Ag4Rh2HgSi (R3m)

This crystal was modelled from Li4Rh2HgSi (R3m; itself made from Li2RhGa by substitution) by replacing Li by Ag.

LDA: plane-wave DFT (VASP), gave the structure
PET-OMAD-S: machine-learned potential, relaxed for itself

Computing times, on virtual CPUs of a shared server
Method | k-points | One run
LDA (VASP) | 10×10×10 | 4.5 min on 2 CPUs
r2SCAN (VASP) | 10×10×10 | 4 min on 8 CPUs
PET-OMAD-S | n/a | under 1 s on 1 CPU
One run is the wall time to compute the 8-atom cell from scratch, at fixed geometry with those k-points, plus any analysis of its bands, orbitals and charges, which differs between methods.

The density of states is a broadened average over interpolated bands, and can be 20% or more from the value at the Fermi level itself.

data_Ag4Rh2HgSi
_symmetry_space_group_name_H-M 'R3m'
_symmetry_Int_Tables_number 160
_cell_length_a 4.427
_cell_length_b 4.427
_cell_length_c 21.647
_cell_angle_alpha 90
_cell_angle_beta 90
_cell_angle_gamma 120
loop_
_atom_site_label
_atom_site_fract_x
_atom_site_fract_y
_atom_site_fract_z
Ag1 0 0 0.2448
Ag2 0 0 0.633
Ag3 0 0 0.7593
Ag4 0 0 0.1196
Si1 0 0 0.8744
Rh1 0 0 0.9824
Rh2 0 0 0.5111
Hg1 0 0 0.3754

Method | Formation energy (eV/atom) | Volume per atom (Å³) | Bulk modulus (GPa) | Density of states at E_F (states/eV per atom)
LDA | 0.001 | 15.31 | n/a | 0.51
PET-OMAD-S | −0.003 | 15.63 | 144 | n/a

It has no band gap in LDA.

At 0 K, PET-OMAD-S finds no imaginary vibration in a supercell of 32 atoms.